Relaxed structures: W5Mo3

One point defect at a time was put into W5Mo3: W-on-Mo antisite (next to 4 Mo and 4 W); W vacancy (site 1 of 5). The perfect cell has 32 atoms. Its lattice was held, and the atoms relaxed.

A neutral W-on-Mo antisite (next to 4 Mo and 4 W) in W5Mo3 (Pmm2), 32-atom cell, relaxed in r2SCAN:
{"group": "Fmm2", "cell": {"a": 8.95, "b": 12.63, "c": 17.895}, "sites": [["Mo", "4a", 0, 0, 0.7501], ["Mo", "8b", 0.25, 0.25, 0.3749], ["Mo", "8c", 0, 0.2499, 0.2501], ["Mo", "8d", 0.25, 0, 0.3748], ["Mo", "16e", 0.2498, 0.1251, 0.7501], ["W", "4a", 0, 0, 0.2501], ["W", "4a", 0, 0, 0.5], ["W", "4a", 0, 0, 0.9998], ["W", "8b", 0.25, 0.25, 0.1252], ["W", "8c", 0, 0.125, 0.6253], ["W", "8c", 0, 0.125, 0.8747], ["W", "8c", 0, 0.1251, 0.1251], ["W", "8c", 0, 0.1251, 0.3748], ["W", "8c", 0, 0.25, 0.9999], ["W", "8d", 0.2499, 0, 0.1253], ["W", "16e", 0.25, 0.125, 0.4998]]}

A neutral W-on-Mo antisite (next to 4 Mo and 4 W) in W5Mo3 (Pmm2), 32-atom cell, relaxed in PBEsol:
{"group": "Fmm2", "cell": {"a": 8.901, "b": 12.57, "c": 17.795}, "sites": [["Mo", "4a", 0, 0, 0.7502], ["Mo", "8b", 0.25, 0.25, 0.3748], ["Mo", "8c", 0, 0.2499, 0.2502], ["Mo", "8d", 0.25, 0, 0.8747], ["Mo", "16e", 0.2498, 0.1251, 0.7501], ["W", "4a", 0, 0, 0.2502], ["W", "4a", 0, 0, 0.4999], ["W", "4a", 0, 0, 0.9997], ["W", "8b", 0.25, 0.25, 0.1253], ["W", "8c", 0, 0.125, 0.8746], ["W", "8c", 0, 0.125, 0.6254], ["W", "8c", 0, 0.1251, 0.1252], ["W", "8c", 0, 0.1251, 0.3747], ["W", "8c", 0, 0.25, 0.9998], ["W", "8d", 0.25, 0, 0.1254], ["W", "16e", 0.25, 0.125, 0.9998]]}

A neutral W vacancy (site 1 of 5) in W5Mo3 (Pmm2), 32-atom cell, relaxed in r2SCAN:
{"group": "Fmm2", "cell": {"a": 8.95, "b": 12.63, "c": 17.895}, "sites": [["Mo", "8b", 0.25, 0.25, 0.1246], ["Mo", "8c", 0, 0.1244, 0.6254], ["Mo", "8c", 0, 0.1247, 0.1239], ["Mo", "8d", 0.2472, 0, 0.124], ["Mo", "16e", 0.2498, 0.1252, 0.7499], ["W", "4a", 0, 0, 0.2499], ["W", "4a", 0, 0, 0.5002], ["W", "4a", 0, 0, 0.7496], ["W", "8b", 0.25, 0.25, 0.3751], ["W", "8c", 0, 0.1243, 0.8764], ["W", "8c", 0, 0.1246, 0.3747], ["W", "8c", 0, 0.2499, 0.0002], ["W", "8c", 0, 0.2499, 0.2496], ["W", "8d", 0.2475, 0, 0.8759], ["W", "16e", 0.2472, 0.1236, 0.0002]]}

A neutral W vacancy (site 1 of 5) in W5Mo3 (Pmm2), 32-atom cell, relaxed in PBEsol:
{"group": "Fmm2", "cell": {"a": 8.901, "b": 12.57, "c": 17.795}, "sites": [["Mo", "8b", 0.25, 0.25, 0.1246], ["Mo", "8c", 0, 0.1243, 0.6255], ["Mo", "8c", 0, 0.1246, 0.1239], ["Mo", "8d", 0.2474, 0, 0.124], ["Mo", "16e", 0.2498, 0.1252, 0.7497], ["W", "4a", 0, 0, 0.2494], ["W", "4a", 0, 0, 0.5003], ["W", "4a", 0, 0, 0.7498], ["W", "8b", 0.25, 0.25, 0.3751], ["W", "8c", 0, 0.1243, 0.8764], ["W", "8c", 0, 0.1245, 0.3746], ["W", "8c", 0, 0.2499, 0.5004], ["W", "8c", 0, 0.2499, 0.2495], ["W", "8d", 0.2477, 0, 0.8758], ["W", "16e", 0.2471, 0.1235, 0.0004]]}
